Relaxed structures: ScCuSi

In ScCuSi, a fraction x of the Cu atoms was replaced by Au. Every composition used one cell of 9 atoms with 3 of these sites, and the atoms and the lattice relaxed.

ScCuSi (P-62m), relaxed in PBEsol (Quantum ESPRESSO):
{"group": "P-62m", "cell": {"a": 6.319, "c": 3.905}, "sites": [["Cu", "3f", 0, 0.242, 0], ["Sc", "3g", 0, 0.5689, 0.5], ["Si", "1b", 0, 0, 0.5], ["Si", "2c", "1/3", "2/3", 0]]}

ScAuSi (P-62m), relaxed in PBEsol (Quantum ESPRESSO):
{"group": "P-62m", "cell": {"a": 6.68, "c": 3.944}, "sites": [["Au", "3g", 0, 0.2616, 0.5], ["Sc", "3f", 0, 0.5845, 0], ["Si", "1a", 0, 0, 0], ["Si", "2d", "1/3", "2/3", 0.5]]}
